In4Ga3P6As (Cm)

The starting structure is that of InP (F-43m), with 1/7 of the P replaced by As and 3/7 of the In replaced by Ga in one ordered arrangement.

How was it computed?
We optimised the atoms and lattice with plane-wave r2SCAN in our DFT code, keeping the symmetry. We then ran the hybrid HSE06 (our DFT code) on the result. For comparison we relaxed it with PBEsol (our DFT code).

Computing times, on virtual CPUs of a shared Intel Xeon (Granite Rapids) server
Method | k-points | One run
r2SCAN (our DFT code) | 7×7×3 | 3.9 min on 4 CPUs
r2SCAN (VASP) | 7×7×3 | not given
PBEsol (our DFT code) | 7×7×3 | 3.1 min on 2 CPUs
r2SCAN+D3(BJ) (our DFT code) | 7×7×3 | 8.1 min on 1 CPU
HSE06 (our DFT code) | 4×4×2 | 18 min on 4 CPUs
One run is the wall time to compute the 14-atom cell from scratch, at fixed geometry with those k-points, plus any analysis of its bands, orbitals and charges, which differs between methods.

The formation energy's elemental references include orthorhombic P.

Where are the atoms?
The crystal is monoclinic (Cm). Its primitive cell in POSCAR format:
In4Ga3P6As
1.0
-4.0524 0 -0.0001
2.0261 -8.8627 -0.0012
-0.0003 3.7364 9.2166
P Ga As In
6 3 1 4
Direct
0.7112 0.4223 0.9117
0.8521 0.7042 0.3265
0.43 0.86 0.0381
0.9911 0.9821 0.7332
0.5806 0.1612 0.4577
0.15 0.2999 0.1845
0.1438 0.2875 0.4191
0.7159 0.4317 0.1537
0.8544 0.7088 0.5657
0.2839 0.5678 0.599
0.0034 0.0069 0.9974
0.5706 0.1412 0.7078
0.2834 0.5668 0.8634
0.4297 0.8595 0.2921

What is known of its stability?
At 0 K, the machine-learned potential PET-OMat-S finds no imaginary vibration in a supercell of 56 atoms.

What does the calculation predict?
Property | Method and value
Band gap (eV) | r2SCAN gives 1.21, HSE06 gives 1.59, PBEsol gives 0.73
Formation energy (eV/atom) | r2SCAN gives −0.415, PBEsol gives −0.269
Volume per atom (Å³) | r2SCAN gives 23.64, PBEsol gives 23.38
Harmonic-mean electron mass (m_e) | r2SCAN gives 0.085, PBEsol gives 0.059

In r2SCAN the gap is direct; the valence edge is mainly P p; the conduction edge is mainly P s, In s and Ga s. The tight-binding model GFN1-xTB has no result, as it failed a test of convergence.